Computed properties of CsLiSO4 (F-43m)

The starting structure is a calculated one from the Open Quantum Materials Database.

Method
VASP relaxed the cell in HSE06, with PBE PAW potentials (Li_sv, O, S, Cs_sv), a 520 eV cutoff, Gaussian smearing of 0.02 eV, 25% exact exchange screened at 0.2 1/Å, and energies, forces and stresses corrected to twice the k-points along each axis by r2SCAN's change. A copy was also relaxed with r2SCAN (VASP) and the machine-learned potential MACE-MPA-0.

Computing times, on virtual CPUs of a shared Intel Xeon server
Method | k-points | One run
HSE06 (VASP) | 4×4×4 | not given
r2SCAN (VASP) | 6×6×6 | not given
rSCAN (GPAW) | 6×6×6 | 3.2 min on 2 CPUs
B1WC (VASP) | 3×3×3 | not given
HSE06+BSE (VASP) | 7×7×7 | not given
MACE-MPA-0 | n/a | under 1 s on 1 CPU
One run is the wall time to compute the 7-atom cell from scratch, at fixed geometry with those k-points, plus any analysis of its bands, orbitals and charges, which differs between methods. Semilocal runs correct the energies, forces and stresses of HSE06 (VASP) for a coarse k-mesh, and a single run's time leaves them out. The time of a method with +BSE in its name includes its semilocal bands and screening, but not the run whose gap it borrows.

The formation energy's elemental references include the S8 molecule.

Structure
data_CsLiSO4
_symmetry_space_group_name_H-M 'F-43m'
_symmetry_Int_Tables_number 216
_cell_length_a 7.81
_cell_length_b 7.81
_cell_length_c 7.81
_cell_angle_alpha 90
_cell_angle_beta 90
_cell_angle_gamma 90
loop_
_atom_site_label
_atom_site_fract_x
_atom_site_fract_y
_atom_site_fract_z
Li1 0.25 0.25 0.25
O1 0.1083 0.1083 0.3917
S1 0 0 0.5
Cs1 0 0 0

Properties
Band gap (eV): HSE06 gives 7.08, r2SCAN gives 6.02
Formation energy (eV/atom): HSE06 gives −2.042, r2SCAN gives −2.103, MACE-MPA-0 gives −2.045
Volume per atom (Å³): HSE06 gives 17.01, r2SCAN gives 16.87, MACE-MPA-0 gives 17.65
Bulk modulus (GPa): MACE-MPA-0 gives 39
Harmonic-mean electron mass (m_e): r2SCAN gives 0.602
Shear modulus (GPa): MACE-MPA-0 gives 20

In HSE06 the gap is nearly direct; the valence edge is mainly O p; the conduction edge is mainly O s and Cs s. Excitons were added by the Bethe-Salpeter equation (HSE06+BSE, in VASP), on PBEsol bands moved rigidly to the gap of HSE06. In tests, such excitons' binding energies lay up to 35% above those of published calculations. The ions are held still. In a polar crystal their screening weakens the real binding, at times severalfold if it is well under 1 eV. The equation's k-mesh and limited bands can put its refractive index 5% off, or 10% near the absorption edge. HSE06's gap is often 1 to 3 eV too narrow in a wide-gap crystal, and about 1 eV in a thin film, which puts the excitons too low by as much, and an index up to 15% too high. In HSE06+BSE, the lowest direct exciton's binding energy is 1.27 eV and the mean refractive index at 589 nm is 1.60. The binding energy counts from the smallest direct gap, and that exciton is dark or weak.

Stability
At 0 K, PBEsol in the program Quantum ESPRESSO finds no imaginary vibration at the zone centre.